Trigonal LiRhS2 from first principles

This crystal was modelled from NaRhS2 (R-3m) by replacing Na by Li.

How was it computed?
The geometry is from PBEsol (VASP, 520 eV cutoff) under symmetry constraints. Single-point runs followed with G0W0@r2SCAN (VASP). Values from the machine-learned potential PET-OMat-S follow a separate relaxation.

Computing times, on virtual CPUs of a shared AMD EPYC server
Method | k-points | One run
PBEsol (VASP) | 9×9×9 | not given
r2SCAN (VASP) | 9×9×9 | not given
HSE06 (Quantum ESPRESSO) | 5×5×5 | 22 min on 16 CPUs
DSH (VASP) | 5×5×5 | not given
G0W0@r2SCAN (VASP) | 6×6×6 | not given
QSGW (VASP) | 4×4×4 | not given
RPA@r2SCAN (VASP) | n/a | not given
PET-OMat-S | n/a | under 1 s on 1 CPU
PBEsol+DMFT (w2dynamics) | 14×14×14 | not given
One run is the wall time to compute the 4-atom cell from scratch, at fixed geometry with those k-points, plus any analysis of its bands, orbitals and charges, which differs between methods. One run of DSH (VASP) leaves out the run for its permittivity. The RPA's time for a cell covers about twenty starts of its program, on the primitive cell and several k-meshes, which count as one run. DMFT's k-points and times are for primitive cells, which can have fewer atoms, and one run covers its bands and all the iterations of its loop.

The G0W0@r2SCAN k-mesh misses a band edge, which was reached by a step of 0.23 eV along the PBEsol bands. The formation energy's elemental references include the S8 molecule.

What does the calculation predict?
Property | Method and value
Band gap (eV) | PBEsol gives 0.81, G0W0@r2SCAN gives 1.65
Formation energy (eV/atom) | PBEsol gives −0.828, PET-OMat-S gives −0.777
Volume per atom (Å³) | PBEsol gives 15.44, PET-OMat-S gives 15.96
Bulk modulus (GPa) | PBEsol gives 73, PET-OMat-S gives 71

In PBEsol the gap is indirect; the valence edge is mainly Rh d and S p; the conduction edge is mainly Rh d. QSGW tends to overestimate gaps. The self-consistent QSGW in the program VASP gives a band gap of 2.06 eV. The hybrid DSH in the program VASP disagrees on the band gap, giving 2.23 eV. Local-orbital LDA in the program SIESTA disagrees on the formation energy, giving −1.059 eV/atom. Dynamical mean-field theory (PBEsol+DMFT in w2dynamics; U = 4.5 eV and J = 0.67 eV on Rh d; a static U of 3 eV on S p) describes the paramagnet at 600 K. Such results depend on U and J, and a gap is typically 0.6 eV off. The paramagnet is an insulator, whose states are 45% Rh d just below the gap and 48% just above. It has a gap of about 1.3 eV and no large unscreened d moment.

What is known of its stability?
At 0 K, PBEsol finds no imaginary vibration at the zone centre. The RPA's numerical error is about 5 meV per atom in a crystal with a clear gap and 15 in one without, or at times three times that, so it doesn't resolve smaller differences. In RPA@r2SCAN (VASP), at the PBEsol geometry and so with some strain energy, this crystal's formation energy from the elements is −0.950 eV/atom.

Where are the atoms?
The crystal is trigonal (R-3m). Its primitive cell in JSON:
{"lattice_angstrom": [[1.7745, 3.0735, 0.0], [-1.7745, 3.0735, 0.0], [0.0, -2.049, 5.6615]], "species": ["Li", "S", "S", "Rh"], "fractional": [[0.0, 0.0, 0.0], [0.2369, 0.2369, 0.7106], [0.7631, 0.7631, 0.2894], [0.5, 0.5, 0.5]]}